Trigonal TaTiC from first principles

This crystal was derived from TaNbC (P-3m1; itself made from Ta2C by substitution) by replacing Nb by Ti.

How was it computed?
We optimised the atoms and lattice with plane-wave r2SCAN in VASP, keeping the symmetry. For comparison we relaxed it with PBEsol (VASP) and the machine-learned potential MACE-MPA-0.

Computing times, on virtual CPUs of a shared server
Method | k-points | One run
r2SCAN (VASP) | 14×14×4 | not given
r2SCAN (GPAW) | 14×14×4 | 2 min on 8 CPUs
PBEsol (VASP) | 14×14×4 | not given
SCAN (VASP) | 14×14×4 | not given
MACE-MPA-0 | n/a | under 1 s on 1 CPU
One run is the wall time to compute the 6-atom cell from scratch, at fixed geometry with those k-points, plus any analysis of its bands, orbitals and charges, which differs between methods.

The density of states is a broadened average over interpolated bands, and can be 20% or more from the value at the Fermi level itself. The formation energy's elemental references include diamond-cubic C.

Where are the atoms?
data_TaTiC
_symmetry_space_group_name_H-M 'P-3m1'
_symmetry_Int_Tables_number 164
_cell_length_a 3.079
_cell_length_b 3.079
_cell_length_c 9.851
_cell_angle_alpha 90
_cell_angle_beta 90
_cell_angle_gamma 120
loop_
_atom_site_label
_atom_site_fract_x
_atom_site_fract_y
_atom_site_fract_z
C1 0 0 0
C2 0 0 0.5
Ti1 0.6667 0.3333 0.3791
Ta1 0.3333 0.6667 0.1289

What is known of its stability?
At 0 K, MACE-MPA-0 finds no imaginary vibration in a supercell of 24 atoms.

What does the calculation predict?
Property | r2SCAN | PBEsol | MACE-MPA-0
Formation energy (eV/atom) | −0.691 | −0.611 | −0.641
Volume per atom (Å³) | 13.48 | 13.19 | 13.43
Bulk modulus (GPa) | n/a | n/a | 192
Density of states at E_F (states/eV per atom) | 0.76 | 0.88 | n/a

It has no band gap in r2SCAN, and the states at the Fermi level are mainly Ti d and Ta d.